Relaxed structures: Ge2VF8

One point defect at a time was put into Ge2VF8: F vacancy (next to 1 V); F vacancy (next to 1 Ge and 1 V); Ge interstitial. The perfect cell has 33 atoms. Its lattice was held, and the atoms relaxed.

Ge2VF8 (C2/m), spin-polarized, relaxed in rVV10:
{"group": "C2/m", "cell": {"a": 13.28, "b": 5.371, "c": 4.789, "beta": 102.46}, "sites": [["F", "4i", 0.1057, 0, 0.8259], ["F", "4i", 0.2248, 0.5, 0.6278], ["F", "8j", 0.0677, 0.2529, 0.26], ["Ge", "4i", 0.1829, 0.5, 0.2342], ["V", "2a", 0, 0, 0]]}

A neutral F vacancy (next to 1 V) in Ge2VF8 (C2/m), 33-atom cell, spin-polarized, relaxed in rVV10:
32
Lattice="-1.1026 -5.3707 4.6606 5.5364 2.6853 4.7591 -7.7417 2.6853 4.562" pbc="T T T"
V -0.006 0.023 0.135
F -1.543 0.377 1.032
F -1.561 -1.141 3.45
F -2.241 1.453 3.814
V -1.477 0.029 4.842
F 0.004 0.995 5.106
Ge -5.768 -0.022 5.508
Ge 1.009 -2.49 5.609
F -2.974 -0.142 5.757
Ge 1.425 3.117 5.779
F -0.641 -1.409 5.9
F -7.249 1.28 5.944
F -0.16 -4.086 6.002
F 2.575 -0.042 6.219
F -4.135 2.611 6.206
F -4.691 -2.983 6.398
F -5.346 -0.026 7.338
F 1.378 -2.244 7.445
F 1.252 2.448 7.479
Ge 2.314 -0.141 8.026
Ge -4.42 2.562 8.034
F -2.861 -1.398 8.1
Ge -4.626 -2.352 8.277
F 4.009 -1.215 8.302
F -2.794 1.434 8.257
F -3.119 4.109 8.327
F -7.289 -2.979 8.495
F -0.641 -0.008 8.567
V -2.241 -0.08 9.404
F -3.895 -0.093 10.121
F -1.635 -1.518 10.522
F -1.607 1.245 10.686

A neutral F vacancy (next to 1 V) in Ge2VF8 (C2/m), 33-atom cell, spin-polarized, relaxed in r2SCAN+D3(BJ):
32
Lattice="-1.301 -5.2889 4.7283 5.5111 2.6444 4.5866 -8.1131 2.6444 4.8699" pbc="T T T"
V 0.013 0.009 0.134
F -1.867 -1.274 3.631
F -2.247 1.367 3.653
V -1.469 0.062 4.876
F -0.002 1.098 4.97
F 3.996 2.72 5.606
Ge 1.17 3.098 5.631
Ge 0.877 -2.577 5.69
Ge -6.068 -0.083 5.86
F -0.55 -3.938 6.011
F -0.56 -1.294 5.968
F -2.826 0.248 5.958
F -7.444 1.283 6.195
F 2.236 -0.108 6.391
F -4.827 2.722 6.608
F -5.129 -2.838 6.672
F 1.025 2.483 7.3
F 1.171 -2.563 7.466
F -5.829 -0.162 7.627
Ge 2.098 -0.016 8.15
F -3.422 -1.366 8.225
F 3.612 -1.241 8.275
F -3.519 1.361 8.438
Ge -4.911 2.777 8.387
Ge -4.929 -2.582 8.513
F -3.331 3.928 8.458
F -1.225 0.05 8.558
F -7.905 -2.731 8.813
V -2.745 -0.039 9.451
F -4.194 -0.21 10.426
F -1.958 -1.485 10.489
F -2.05 1.3 10.653

A neutral F vacancy (next to 1 Ge and 1 V) in Ge2VF8 (C2/m), 33-atom cell, spin-polarized, relaxed in rVV10:
32
Lattice="-1.1026 -5.3707 4.6606 5.5364 2.6853 4.7591 -7.7417 2.6853 4.562" pbc="T T T"
V 0.026 -0.018 0.072
F -1.529 -1.183 3.389
F -2.223 1.408 3.759
V -1.451 -0.015 4.783
F 0.026 0.956 5.046
Ge -5.738 -0.061 5.442
Ge 1.04 -2.535 5.545
F -2.949 -0.198 5.695
F 4.023 3.018 5.726
Ge 1.456 3.076 5.717
F -0.605 -1.448 5.838
F -0.132 -4.124 5.939
F -7.216 1.24 5.882
F -4.102 2.571 6.142
F 2.607 -0.082 6.153
F -4.66 -3.03 6.336
F -5.314 -0.069 7.272
F 1.411 -2.29 7.381
F 1.282 2.403 7.416
F -2.827 -1.445 8.04
Ge 2.345 -0.184 7.961
Ge -4.386 2.522 7.969
Ge -4.598 -2.39 8.214
F 4.04 -1.257 8.236
F -2.764 1.388 8.189
F -3.081 4.064 8.262
F -7.254 -3.017 8.434
F -0.61 -0.05 8.504
V -2.21 -0.122 9.341
F -3.864 -0.134 10.056
F -1.604 -1.557 10.462
F -1.578 1.206 10.62

A neutral F vacancy (next to 1 Ge and 1 V) in Ge2VF8 (C2/m), 33-atom cell, spin-polarized, relaxed in r2SCAN+D3(BJ):
32
Lattice="-1.301 -5.2889 4.7283 5.5111 2.6444 4.5866 -8.1131 2.6444 4.8699" pbc="T T T"
F -2.208 1.327 3.546
F -1.844 -1.33 3.562
V -1.458 0.022 4.81
V -8.073 2.602 4.914
F -0.008 1.162 5.021
F 4.04 2.637 5.523
Ge 1.127 2.888 5.525
Ge 0.903 -2.617 5.632
Ge -5.984 -0.136 5.806
F -0.531 -3.996 5.926
F -0.515 -1.335 5.905
F -2.842 0.192 5.873
F -7.405 1.24 6.077
F 2.239 -0.141 6.338
F -4.789 2.637 6.539
F -5.043 -2.753 6.587
F 1.036 2.389 7.239
F 1.178 -2.639 7.409
F -5.777 -0.116 7.577
Ge 2.113 -0.027 8.101
F -3.36 -1.384 8.2
F 3.62 -1.297 8.213
Ge -4.859 2.699 8.315
Ge -4.885 -2.629 8.401
F -3.43 1.333 8.39
F -3.303 3.892 8.357
F -1.169 0.005 8.521
F -7.893 -2.758 8.716
V -2.683 -0.077 9.416
F -4.136 -0.204 10.381
F -1.925 -1.533 10.451
F -1.978 1.255 10.619

A neutral Ge interstitial in Ge2VF8 (C2/m), 33-atom cell, spin-polarized, relaxed in rVV10:
34
Lattice="-1.1026 -5.3707 4.6606 5.5364 2.6853 4.7591 -7.7417 2.6853 4.562" pbc="T T T"
Ge -0.387 -1.945 2.421
F -1.705 1.405 3.527
F 0.267 -0.425 3.591
F -2.161 -1.338 3.734
V -1.234 0.022 4.858
F -6.56 1.325 5.543
Ge -5.156 -0.592 5.68
F -2.813 0.388 5.705
Ge 1.113 -2.729 5.762
Ge 0.97 2.909 5.817
F -0.502 -1.364 5.949
F -0.209 1.34 5.927
F -0.426 -4.022 6.004
F 4.307 2.149 5.965
F -4.437 3.17 6.301
F -4.686 -2.644 6.457
F 2.218 -0.109 6.469
F -5.509 -0.052 7.427
F 1.252 -2.51 7.654
F 1.046 3.015 7.689
F -3.068 1.459 8.072
F -2.717 4.068 8.116
F -7.144 -2.179 8.242
F -3.208 -1.328 8.171
Ge -4.393 2.925 8.153
Ge 1.844 -0.319 8.267
Ge -4.526 -2.926 8.397
F -0.853 -0.074 8.394
F 3.581 -1.275 8.482
V -8.616 -2.652 9.188
V -2.438 0.028 9.273
F -3.938 0.229 10.265
F -1.591 1.402 10.374
F -1.807 -1.395 10.492

A neutral Ge interstitial in Ge2VF8 (C2/m), 33-atom cell, spin-polarized, relaxed in r2SCAN+D3(BJ):
34
Lattice="-1.301 -5.2889 4.7283 5.5111 2.6444 4.5866 -8.1131 2.6444 4.8699" pbc="T T T"
Ge -0.448 -1.796 2.367
F -0.001 -0.346 3.561
F -2.072 1.376 3.615
F -2.389 -1.355 3.821
V -1.47 0.031 4.907
Ge 0.854 -2.624 5.762
F 4.22 2.196 5.847
Ge 0.842 2.753 5.757
F -2.94 0.302 5.902
F -0.474 1.411 5.926
F -0.638 -3.875 5.952
F -0.621 -1.313 5.964
Ge -5.489 -0.567 5.957
F -7.077 1.375 6.01
F 1.891 -0.004 6.516
F -4.824 2.925 6.587
F -5.074 -2.509 6.732
F 1.013 -2.603 7.558
F 0.942 2.904 7.558
F -5.826 -0.132 7.664
F 3.27 -1.26 8.302
Ge 1.73 -0.146 8.299
F -3.48 1.368 8.294
F -3.57 -1.366 8.449
F -1.309 -0.079 8.435
Ge -4.817 2.809 8.367
F -3.217 3.927 8.355
F -7.822 -2.254 8.515
Ge -4.963 -2.823 8.606
V -2.749 0.019 9.436
V -9.253 -2.588 9.54
F -1.846 1.39 10.435
F -4.134 0.192 10.496
F -2.008 -1.317 10.583
